Relaxed structures: La2CuO4

In La2CuO4, one La atom in 8 was replaced by K, Cd or Pb. All runs used one cell of 28 atoms, in which the atoms and the lattice relaxed.

K substituting for La in La2CuO4 (Cmce), 1 in 8, relaxed in r2SCAN:
28
Lattice="2.6627 -6.6032 0.01 5.3184 -0.0115 5.3274 -5.317 -0.0053 5.3262" pbc="T T T"
Cu -0.005 -0.009 0.008
O -1.293 -0.052 1.397
O 2.668 -2.417 2.543
La -0.001 -1.882 2.649
Cu 0.007 -6.553 2.67
La 2.652 -4.763 2.717
O 0.015 -4.225 2.861
O 1.292 -0.153 3.966
O -3.968 -0.031 3.991
O -1.329 -0.05 4.009
O -2.502 -4.269 5.228
O 2.473 -4.141 5.199
La 0.012 -4.721 5.344
K 5.309 -4.727 5.345
La -2.65 -1.88 5.339
La 2.664 -1.812 5.345
Cu 0.014 -0.016 5.334
O -0.076 -2.337 5.396
O 5.351 -2.136 5.378
O -1.312 -6.573 6.689
O 1.341 -6.588 6.671
O 1.287 -0.104 6.707
O 0.026 -4.234 7.856
Cu 0.005 -6.553 8.019
La 2.662 -4.781 8.046
O 2.678 -2.432 7.978
La -0.001 -1.892 7.982
O -1.301 -0.122 9.277

K substituting for La in La2CuO4 (Cmce), 1 in 8, relaxed in PBEsol:
28
Lattice="2.6623 -6.4691 0.01 5.3124 -0.0133 5.3426 -5.3108 -0.0029 5.3412" pbc="T T T"
Cu 2.66 -6.462 0.018
O -1.284 -0.019 1.413
O 2.664 -2.359 2.496
La 0.001 -1.833 2.644
Cu 0.012 -6.418 2.684
La 2.651 -4.68 2.748
O 0.01 -4.152 2.89
O 1.288 -0.166 3.978
O -3.956 -0.059 4.006
O -1.324 -0.076 4.024
O -2.498 -4.214 5.202
O 2.461 -4.046 5.153
La 0.02 -4.639 5.36
K 5.302 -4.623 5.36
O 5.332 -2.069 5.429
La -2.64 -1.834 5.367
La 2.667 -1.745 5.378
Cu 0.015 -0.022 5.351
O -0.093 -2.295 5.463
O -1.306 -6.429 6.711
O 1.345 -6.442 6.688
O 1.278 -0.08 6.736
O 0.027 -4.17 7.895
Cu 0.009 -6.411 8.041
O 2.68 -2.377 7.956
La -0.001 -1.849 7.99
La 2.668 -4.705 8.081
O -1.294 -0.129 9.296

K substituting for La in La2CuO4 (Cmce), 1 in 8, relaxed in HSE06:
28
Lattice="2.6233 -6.7085 0.0203 5.2517 -0.0152 5.291 -5.2513 -0.0189 5.2907" pbc="T T T"
O -1.281 -0.054 1.385
O 2.612 -2.475 2.468
La 0.003 -1.937 2.6
Cu -0.003 -6.677 2.672
Cu 5.246 -6.666 2.694
La 2.594 -4.815 2.726
O 0.016 -4.277 2.882
O 1.282 -0.209 3.946
O 3.955 -0.187 3.942
O -3.931 -0.053 3.975
O -1.317 -0.078 3.986
O -2.446 -4.259 5.094
O 2.438 -4.216 5.089
La -0.002 -4.773 5.33
K 5.239 -4.815 5.32
La -2.64 -1.928 5.311
La 2.629 -1.883 5.33
Cu 0.01 -0.039 5.303
Cu 5.24 -0.031 5.306
O -0.042 -2.376 5.431
O 5.319 -2.246 5.422
O 1.314 -6.666 6.649
O -1.318 -6.615 6.663
O 1.275 -0.108 6.666
O 0.028 -4.28 7.821
O 2.639 -2.494 7.847
La 0.001 -1.951 7.917
La 2.623 -4.839 8.032

Cd substituting for La in La2CuO4 (Cmce), 1 in 8, relaxed in r2SCAN:
28
Lattice="2.6562 -6.5758 0.0147 5.3236 -0.0078 5.3426 -5.2994 -0.007 5.3194" pbc="T T T"
Cu 2.638 -6.517 0.019
O -1.21 -0.076 1.44
O 2.679 -2.385 2.567
La 0.021 -1.888 2.615
Cu 0.01 -6.536 2.661
Cu 5.313 -6.549 2.698
La 2.635 -4.745 2.696
O 0.036 -4.184 2.991
O 1.229 -0.131 3.899
O 6.534 -6.461 4.148
O -1.4 -0.167 4.075
O 2.556 -4.169 5.126
Cd 5.137 -4.701 5.164
O -2.363 -4.171 5.222
La -2.675 -1.877 5.34
Cu 2.682 -6.573 5.353
La 0.056 -4.713 5.373
O 5.36 -2.519 5.408
La 2.641 -1.8 5.374
O 0.144 -2.32 5.574
O 4.139 -6.277 6.554
O -3.903 -0.054 6.57
O 1.451 -6.542 6.784
O 2.597 -2.431 7.869
O -0.097 -4.242 7.985
La -0.019 -1.918 8.007
La 2.719 -4.759 8.079
O 1.246 -0.125 9.235

Cd substituting for La in La2CuO4 (Cmce), 1 in 8, relaxed in PBEsol:
28
Lattice="2.6417 -6.4901 0.0163 5.2978 -0.0077 5.334 -5.2746 -0.0099 5.3116" pbc="T T T"
O -1.2 -0.075 1.443
O 2.666 -2.351 2.541
La 0.022 -1.867 2.597
Cu 0.006 -6.451 2.661
Cu 5.285 -6.464 2.696
La 2.623 -4.696 2.713
O 0.035 -4.141 3.005
O 1.218 -0.157 3.893
O 6.498 -6.366 4.148
O -1.391 -0.182 4.068
O 2.52 -4.115 5.091
Cd 5.125 -4.633 5.159
O -2.334 -4.114 5.172
Cu 2.667 -6.495 5.35
Cu -2.651 -6.432 5.333
La -2.664 -1.848 5.34
La 0.057 -4.655 5.37
O 5.342 -2.479 5.414
La 2.621 -1.764 5.377
O 0.151 -2.286 5.596
O 4.122 -6.166 6.542
O -3.891 -0.051 6.563
O 1.446 -6.458 6.781
O 2.572 -2.395 7.828
O -0.112 -4.203 7.967
La -0.026 -1.896 7.997
La 2.709 -4.701 8.08
O 1.238 -0.148 9.224

Cd substituting for La in La2CuO4 (Cmce), 1 in 8, relaxed in HSE06:
28
Lattice="2.6473 -6.5985 0.0112 5.2976 -0.0082 5.3587 -5.274 -0.0011 5.3359" pbc="T T T"
O -1.208 -0.063 1.433
O 2.644 -2.429 2.436
La 0.029 -1.899 2.595
Cu 0.019 -6.554 2.663
Cu 5.297 -6.582 2.706
La 2.616 -4.755 2.687
O 0.041 -4.179 3.041
O 1.232 -0.192 3.924
O -1.38 -0.173 4.085
O 3.913 -0.1 4.092
O 2.569 -4.131 5.052
Cd 4.984 -4.636 5.168
O -2.334 -4.174 5.156
Cu 2.672 -6.589 5.363
Cu 7.933 -6.581 5.369
La 0.064 -4.712 5.374
La -2.659 -1.886 5.365
La 2.608 -1.793 5.425
O 5.382 -2.503 5.513
O 0.14 -2.355 5.676
O -1.238 -6.571 6.612
O 4.116 -6.249 6.566
O 1.443 -6.494 6.787
O 2.592 -2.452 7.852
La -0.029 -1.92 8.036
La 2.703 -4.767 8.153
O -0.095 -4.236 8.157
O 1.259 -0.132 9.27

Pb substituting for La in La2CuO4 (Cmce), 1 in 8, relaxed in r2SCAN:
28
Lattice="2.6573 -6.6576 0.0111 5.311 -0.0111 5.3534 -5.3133 -0.009 5.3555" pbc="T T T"
Cu 2.652 -6.651 0.018
O -1.285 -0.06 1.398
O 2.671 -2.48 2.457
Cu 0.003 -6.646 2.689
Cu 5.308 -6.638 2.708
La -0.005 -1.886 2.652
La 2.607 -4.809 2.765
O 0.03 -4.225 2.945
O 1.289 -0.227 3.985
O 4.005 -0.196 3.985
O -1.334 -0.055 4.032
O -3.972 -0.033 4.021
O -2.669 -4.249 5.144
Pb 5.44 -4.624 5.231
O 2.447 -4.168 5.18
La -0.002 -4.773 5.366
La -2.641 -1.862 5.382
La 2.652 -1.812 5.409
Cu 0.013 -0.015 5.364
O -0.139 -2.413 5.533
O 5.375 -2.322 5.459
O 1.328 -6.564 6.716
O -1.325 -6.542 6.721
O 1.29 -0.128 6.746
O 2.723 -2.481 7.915
La 2.703 -4.817 8.045
La -0.017 -1.878 8.008
O 0.057 -4.244 8.135

Pb substituting for La in La2CuO4 (Cmce), 1 in 8, relaxed in PBEsol:
28
Lattice="2.6425 -6.5516 0.0095 5.2814 -0.0096 5.359 -5.2821 -0.007 5.3596" pbc="T T T"
Cu 2.638 -6.545 0.015
O -1.278 -0.02 1.401
O 2.651 -2.433 2.429
La -0.006 -1.849 2.64
Cu 0.005 -6.532 2.694
Cu 5.279 -6.528 2.707
La 2.602 -4.739 2.769
O 0.021 -4.162 2.962
O 1.282 -0.217 3.988
O 3.984 -0.19 3.987
O -1.324 -0.081 4.035
O -2.611 -4.186 5.125
O 2.449 -4.105 5.144
Pb 5.373 -4.579 5.25
Cu 2.656 -6.559 5.378
La 0.002 -4.701 5.362
La -2.624 -1.828 5.401
La 2.635 -1.776 5.427
O 5.329 -2.265 5.5
O -0.113 -2.372 5.573
O 1.322 -6.456 6.718
O -1.315 -6.44 6.724
O 1.28 -0.086 6.757
O 2.701 -2.438 7.874
La -0.013 -1.845 8.006
La 2.68 -4.75 8.076
O 0.044 -4.185 8.147
O 1.335 -0.073 9.384

Pb substituting for La in La2CuO4 (Cmce), 1 in 8, relaxed in HSE06:
28
Lattice="2.6427 -6.68 0.0174 5.2845 -0.0151 5.3649 -5.2896 -0.0164 5.3698" pbc="T T T"
Cu 2.634 -6.673 0.028
O -1.276 -0.058 1.416
O 2.647 -2.513 2.401
La -0.008 -1.904 2.642
Cu 0 -6.687 2.711
Cu 5.277 -6.668 2.725
La 2.567 -4.82 2.8
O 0.031 -4.23 3.001
O 1.279 -0.267 3.99
O 3.974 -0.258 3.998
O -1.338 -0.074 4.049
O -2.667 -4.241 5.079
O 2.412 -4.169 5.144
Pb 5.437 -4.612 5.215
La -0.008 -4.784 5.381
La -2.629 -1.882 5.408
La 2.637 -1.823 5.441
Cu 0.011 -0.026 5.381
O 5.363 -2.354 5.525
O -0.164 -2.441 5.609
O 1.317 -6.563 6.752
O -1.322 -6.518 6.751
O 1.285 -0.147 6.77
O 2.744 -2.512 7.868
La -0.026 -1.891 8.015
La 2.701 -4.825 8.071
O 0.084 -4.237 8.214
O 1.326 -0.072 9.396
